Crystal record: Pt3Au6Zn2Hg (Cmm2)

This crystal was built from PtAu2Zn (P4mm) by replacing 33.3% of the Zn by Hg in an ordered pattern.

Our DFT code relaxed the cell in r2SCAN, with our DFT code's soft PAW datasets, plane waves to 500 eV, Gaussian smearing of 0.1 eV. A copy was also relaxed with the hybrid HSE06 (our DFT code) and PBEsol (our DFT code).

Computing times, on virtual CPUs of a shared AMD EPYC server
Method | k-points | One run
r2SCAN (our DFT code) | 8×8×4 | 3.6 min on 1 CPU
r2SCAN (VASP) | 8×8×4 | not given
PBEsol (our DFT code) | 8×8×4 | 2.9 min on 1 CPU
r2SCAN+D3(BJ) (our DFT code) | 8×8×4 | 80 s on 2 CPUs
HSE06 (our DFT code) | 8×8×4 | 2.2 min on 12 CPUs
HISS (our DFT code) | 8×8×4 | 2.5 min on 12 CPUs
One run is the wall time to compute the 12-atom cell from scratch, at fixed geometry with those k-points, plus any analysis of its bands, orbitals and charges, which differs between methods.

HSE06 tends to make a metal's bands too wide and its moments too large, so a GGA is often nearer to measurement. The density of states is a broadened average over interpolated bands, and can be 20% or more from the value at the Fermi level itself.

The crystal is orthorhombic (Cmm2). Its primitive cell in POSCAR format:
Pt3Au6Zn2Hg
1.0
2.8725 2.8725 0
-5.8227 2.9502 0
0 0 7.8948
Hg Zn Pt Au
1 2 3 6
Direct
0.5 0 0.225
0.8308 0.6616 0.2026
0.1692 0.3384 0.2026
0 0 0.9848
0.3308 0.6615 0.9919
0.6692 0.3385 0.9919
0 0 0.4805
0.3281 0.6562 0.4602
0.6719 0.3438 0.4602
0.5 0 0.7357
0.8322 0.6644 0.7337
0.1678 0.3356 0.7337

Formation energy (eV/atom): r2SCAN gives −0.126, HSE06 gives −0.174, PBEsol gives −0.120
Volume per atom (Å³): r2SCAN gives 16.58, HSE06 gives 16.64, PBEsol gives 16.16
Bulk modulus (GPa): PBEsol gives 174
Density of states within 0.4 eV of E_F (states/eV per atom): r2SCAN gives 0.29, HSE06 gives 0.25, PBEsol gives 0.31
Shear modulus (GPa): PBEsol gives 35
Debye temperature from elasticity (K): PBEsol gives 186

It has no band gap in r2SCAN. It has none in HSE06 or HISS either.

At 0 K, r2SCAN finds no imaginary vibration at the zone centre. Its r2SCAN energy of mixing from PtAu2Zn and PtAu2Hg in the P4mm structure is +20 meV/atom.